Relaxed structures: GaAl4AsSb4

In GaAl4AsSb4, one Al atom in 12 (site 1 of 4) was replaced by Zn or Pb. All runs used one cell of 30 atoms, in which the atoms and the lattice relaxed.

GaAl4AsSb4 (P1), relaxed in PBE (VASP):
30
Lattice="-1.6654 -4.3335 5.8916 1.6631 -8.6605 -5.8876 9.5943 2.1655 5.8958" pbc="T T T"
Sb 3.266 -8.662 -3.852
Al 2.757 -6.496 -2.352
As 0.415 -10.828 -1.466
As 0.415 -6.497 -1.467
As 0.416 -2.165 -1.468
Ga 7.07 -6.494 -1.137
Sb 4.523 -6.498 -0.306
Sb 8.819 -6.495 0.901
Al 4.166 -8.663 1.224
Al 4.167 -4.331 1.222
Sb 1.601 -8.664 2.038
Sb 1.602 -4.333 2.037
Al 8.478 -4.329 2.449
Al 8.477 -8.661 2.451
Sb 5.904 -8.663 3.271
Sb 5.905 -4.331 3.27
Sb 5.905 0 3.268
Al 1.092 -6.498 3.539
Al 1.093 -2.167 3.537
Ga 5.406 -6.496 4.754
Ga 5.406 -2.165 4.752
Sb 2.858 -6.5 5.585
Sb 2.859 -2.168 5.583
Al 9.634 -6.497 5.739
Al 9.635 -2.165 5.738
Sb 7.154 -6.498 6.791
Sb 7.155 -2.166 6.789
Al 2.503 -4.333 7.113
Al 6.813 -4.332 8.339
Al 7.97 -2.168 11.628

Zn substituting for Al (site 1 of 4) in GaAl4AsSb4 (P1), 1 in 12, relaxed in r2SCAN (VASP):
30
Lattice="-1.6605 -4.265 5.84 1.6496 -8.547 -5.8555 9.5066 2.1504 5.8415" pbc="T T T"
Sb 3.226 -8.534 -3.878
Al 2.728 -6.431 -2.348
As 0.412 -10.665 -1.475
As 0.417 -2.138 -1.457
Ga 7.007 -6.407 -1.098
Sb 4.482 -6.399 -0.316
Sb 8.779 -6.393 0.847
Al 4.117 -8.547 1.209
Al 4.112 -4.26 1.222
Sb 1.575 -8.546 1.994
Sb 1.567 -4.261 2.009
Al 8.404 -8.503 2.425
Al 8.39 -4.284 2.409
Sb 5.845 -8.545 3.234
Sb 5.842 -4.26 3.242
Sb 5.866 0.017 3.248
Al 1.048 -6.413 3.504
Al 1.057 -2.1 3.501
As 9.914 -4.257 4.367
Ga 5.342 -6.405 4.713
Ga 5.358 -2.124 4.73
Sb 2.824 -6.392 5.521
Sb 2.838 -2.131 5.521
Al 9.543 -6.402 5.638
Al 9.55 -2.109 5.644
Sb 7.08 -6.398 6.704
Sb 7.096 -2.112 6.728
Al 2.455 -4.261 7.079
Al 6.764 -4.266 8.28
Zn 7.89 -2.111 11.499

Zn substituting for Al (site 1 of 4) in GaAl4AsSb4 (P1), 1 in 12, relaxed in PBE (VASP):
30
Lattice="-1.6767 -4.3029 5.8963 1.6664 -8.6233 -5.912 9.5919 2.1691 5.8954" pbc="T T T"
Sb 3.26 -8.61 -3.913
Al 2.754 -6.489 -2.371
As 0.416 -10.762 -1.487
As 0.422 -2.159 -1.469
Ga 7.067 -6.463 -1.11
Sb 4.513 -6.457 -0.318
Sb 8.862 -6.45 0.856
Al 4.152 -8.625 1.217
Al 4.147 -4.297 1.23
Sb 1.591 -8.625 2.014
Sb 1.582 -4.299 2.032
Al 8.48 -8.576 2.444
Al 8.465 -4.322 2.43
Sb 5.899 -8.621 3.255
Sb 5.896 -4.294 3.263
Sb 5.924 0.021 3.269
Al 1.059 -6.473 3.535
Al 1.067 -2.116 3.534
As 10.002 -4.296 4.408
Ga 5.389 -6.46 4.755
Ga 5.406 -2.138 4.775
Sb 2.842 -6.448 5.574
Sb 2.856 -2.152 5.575
Al 9.631 -6.461 5.694
Al 9.639 -2.131 5.702
Sb 7.148 -6.458 6.768
Sb 7.165 -2.13 6.796
Al 2.476 -4.3 7.147
Al 6.828 -4.307 8.353
Zn 7.961 -2.135 11.61

Pb substituting for Al (site 1 of 4) in GaAl4AsSb4 (P1), 1 in 12, relaxed in r2SCAN (VASP):
30
Lattice="-1.6616 -4.3639 5.8732 1.6606 -8.72 -5.8678 9.5357 2.1788 5.8658" pbc="T T T"
Sb 3.401 -8.689 -3.689
Al 2.741 -6.5 -2.321
As 0.458 -10.613 -1.601
As 0.466 -2.477 -1.583
Ga 6.972 -6.527 -1.175
Sb 4.472 -6.518 -0.277
Sb 8.559 -6.511 0.942
Al 4.152 -8.73 1.189
Al 4.131 -4.349 1.251
Sb 1.611 -8.748 1.995
Sb 1.568 -4.376 2.062
Al 8.391 -8.703 2.416
Al 8.381 -4.324 2.45
Sb 5.839 -8.728 3.257
Sb 5.84 -4.345 3.304
Sb 5.896 -0.01 3.303
Al 1.13 -6.606 3.508
Al 1.13 -2.163 3.527
As 9.939 -4.355 4.384
Ga 5.355 -6.556 4.718
Ga 5.385 -2.176 4.771
Sb 2.837 -6.556 5.587
Sb 2.864 -2.196 5.584
Al 9.573 -6.461 5.685
Al 9.577 -2.266 5.714
Sb 7.093 -6.567 6.721
Sb 7.12 -2.196 6.803
Al 2.56 -4.366 7.097
Al 6.766 -4.423 8.277
Pb 7.933 -2.183 11.501

Pb substituting for Al (site 1 of 4) in GaAl4AsSb4 (P1), 1 in 12, relaxed in PBE (VASP):
30
Lattice="-1.6786 -4.4032 5.9327 1.6762 -8.7963 -5.926 9.6297 2.1986 5.9243" pbc="T T T"
Sb 3.445 -8.766 -3.71
Al 2.769 -6.556 -2.339
As 0.459 -10.724 -1.611
As 0.469 -2.477 -1.593
Ga 7.037 -6.586 -1.194
Sb 4.51 -6.577 -0.278
Al 0.044 -4.479 -0.153
Sb 8.632 -6.57 0.958
Al 4.188 -8.806 1.202
Al 4.171 -4.386 1.259
Sb 1.625 -8.826 2.019
Sb 1.587 -4.414 2.079
Al 8.472 -8.785 2.439
Al 8.462 -4.36 2.474
Sb 5.897 -8.804 3.282
Sb 5.897 -4.383 3.327
Sb 5.959 -0.012 3.322
Al 1.141 -6.66 3.54
Al 1.143 -2.188 3.563
As 10.035 -4.393 4.429
Ga 5.41 -6.612 4.765
Ga 5.434 -2.194 4.812
Sb 2.859 -6.614 5.64
Sb 2.884 -2.215 5.643
Al 9.67 -6.522 5.747
Sb 7.168 -6.625 6.793
Sb 7.194 -2.214 6.866
Al 2.586 -4.407 7.165
Al 6.837 -4.458 8.356
Pb 8.007 -2.2 11.645
